Relaxed structures: K3NaAu2As2

Hydrostatic pressure was applied to K3NaAu2As2. The atoms and the lattice relaxed at each pressure.

K3NaAu2As2 (Pm), relaxed in PBEsol (VASP):
{"group": "Pm", "cell": {"a": 6.027, "b": 6.005, "c": 6.234, "beta": 104.7}, "sites": [["As", "1a", 0.7943, 0, 0.4548], ["As", "1b", 0.2875, 0.5, 0.9022], ["Au", "2c", 0.5303, 0.2498, 0.187], ["K", "1a", 0.3553, 0, 0.667], ["K", "1a", 0.9945, 0, 0.0027], ["K", "1b", 0.062, 0.5, 0.3487], ["Na", "1b", 0.696, 0.5, 0.6778]]}

K3NaAu2As2 (Pm), relaxed in r2SCAN (VASP):
{"group": "Pm", "cell": {"a": 6.03, "b": 6.102, "c": 6.272, "beta": 104.69}, "sites": [["As", "1a", 0.7906, 0, 0.4536], ["As", "1b", 0.2906, 0.5, 0.9025], ["Au", "2c", 0.5302, 0.2503, 0.1872], ["K", "1a", 0.3533, 0, 0.6702], ["K", "1a", 0.995, 0, 0.0034], ["K", "1b", 0.0623, 0.5, 0.3475], ["Na", "1b", 0.698, 0.5, 0.6757]]}

K3NaAu2As2 (Pm), at 2 GPa, relaxed in HSE06 (VASP):
{"group": "Pm", "cell": {"a": 5.944, "b": 5.938, "c": 6.184, "beta": 104.01}, "sites": [["As", "1a", 0.7953, 0, 0.4558], ["As", "1b", 0.283, 0.5, 0.8989], ["Au", "2c", 0.53, 0.2502, 0.1855], ["K", "1a", 0.3518, 0, 0.6635], ["K", "1a", 0.9915, 0, 0.9993], ["K", "1b", 0.0651, 0.5, 0.3524], ["Na", "1b", 0.7036, 0.5, 0.6864]]}

K3NaAu2As2 (Pm), at 2 GPa, relaxed in PBEsol (VASP):
{"group": "Pm", "cell": {"a": 5.886, "b": 5.833, "c": 6.119, "beta": 104.05}, "sites": [["As", "1a", 0.8005, 0, 0.4601], ["As", "1b", 0.2776, 0.5, 0.8947], ["Au", "2c", 0.529, 0.2501, 0.1862], ["K", "1a", 0.3548, 0, 0.6647], ["K", "1a", 0.9925, 0, 0.0022], ["K", "1b", 0.0641, 0.5, 0.3492], ["Na", "1b", 0.7028, 0.5, 0.6839]]}

K3NaAu2As2 (Pm), at 2 GPa, relaxed in r2SCAN (VASP):
{"group": "Pm", "cell": {"a": 5.888, "b": 5.915, "c": 6.169, "beta": 103.98}, "sites": [["As", "1a", 0.7969, 0, 0.4589], ["As", "1b", 0.2811, 0.5, 0.8955], ["Au", "2c", 0.5288, 0.2504, 0.1866], ["K", "1a", 0.3529, 0, 0.6681], ["K", "1a", 0.9922, 0, 0.0026], ["K", "1b", 0.0646, 0.5, 0.3487], ["Na", "1b", 0.7047, 0.5, 0.6802]]}

K3NaAu2As2 (Pm), at 4 GPa, relaxed in HSE06 (VASP):
{"group": "Pm", "cell": {"a": 5.837, "b": 5.811, "c": 6.088, "beta": 103.52}, "sites": [["As", "1a", 0.7999, 0, 0.4598], ["As", "1b", 0.2762, 0.5, 0.8937], ["Au", "2c", 0.5292, 0.2504, 0.1851], ["K", "1a", 0.3521, 0, 0.6623], ["K", "1a", 0.9906, 0, 0.9993], ["K", "1b", 0.0658, 0.5, 0.3523], ["Na", "1b", 0.7073, 0.5, 0.6898]]}

K3NaAu2As2 (Pm), at 4 GPa, relaxed in PBEsol (VASP):
{"group": "Pm", "cell": {"a": 5.786, "b": 5.718, "c": 6.02, "beta": 103.55}, "sites": [["As", "1a", 0.8053, 0, 0.4639], ["As", "1b", 0.2708, 0.5, 0.8895], ["Au", "2c", 0.5285, 0.2503, 0.1857], ["K", "1a", 0.3553, 0, 0.663], ["K", "1a", 0.9918, 0, 0.0023], ["K", "1b", 0.0643, 0.5, 0.3489], ["Na", "1b", 0.7057, 0.5, 0.6883]]}

K3NaAu2As2 (Pm), at 4 GPa, relaxed in r2SCAN (VASP):
{"group": "Pm", "cell": {"a": 5.797, "b": 5.793, "c": 6.066, "beta": 103.41}, "sites": [["As", "1a", 0.8018, 0, 0.4626], ["As", "1b", 0.2746, 0.5, 0.891], ["Au", "2c", 0.5287, 0.2505, 0.1861], ["K", "1a", 0.3535, 0, 0.666], ["K", "1a", 0.9921, 0, 0.0022], ["K", "1b", 0.0648, 0.5, 0.3492], ["Na", "1b", 0.7059, 0.5, 0.6841]]}

K3NaAu2As2 (Pm), at 8 GPa, relaxed in HSE06 (VASP):
{"group": "Pm", "cell": {"a": 5.685, "b": 5.641, "c": 5.929, "beta": 102.82}, "sites": [["As", "1a", 0.8069, 0, 0.4659], ["As", "1b", 0.2671, 0.5, 0.8865], ["Au", "2c", 0.5287, 0.2505, 0.1847], ["K", "1a", 0.3534, 0, 0.6609], ["K", "1a", 0.9905, 0, 0.0003], ["K", "1b", 0.0654, 0.5, 0.351], ["Na", "1b", 0.7096, 0.5, 0.6934]]}

K3NaAu2As2 (Pm), at 8 GPa, relaxed in PBEsol (VASP):
{"group": "Pm", "cell": {"a": 5.64, "b": 5.561, "c": 5.862, "beta": 102.83}, "sites": [["As", "1a", 0.8123, 0, 0.47], ["As", "1b", 0.2617, 0.5, 0.8821], ["Au", "2c", 0.5283, 0.2505, 0.1851], ["K", "1a", 0.3568, 0, 0.6615], ["K", "1a", 0.992, 0, 0.0033], ["K", "1b", 0.0638, 0.5, 0.3476], ["Na", "1b", 0.707, 0.5, 0.6926]]}

K3NaAu2As2 (Pm), at 8 GPa, relaxed in r2SCAN (VASP):
{"group": "Pm", "cell": {"a": 5.655, "b": 5.625, "c": 5.911, "beta": 102.59}, "sites": [["As", "1a", 0.8082, 0, 0.468], ["As", "1b", 0.2658, 0.5, 0.8838], ["Au", "2c", 0.5281, 0.2506, 0.1852], ["K", "1a", 0.3541, 0, 0.6634], ["K", "1a", 0.9916, 0, 0.0023], ["K", "1b", 0.0641, 0.5, 0.3484], ["Na", "1b", 0.7102, 0.5, 0.6909]]}
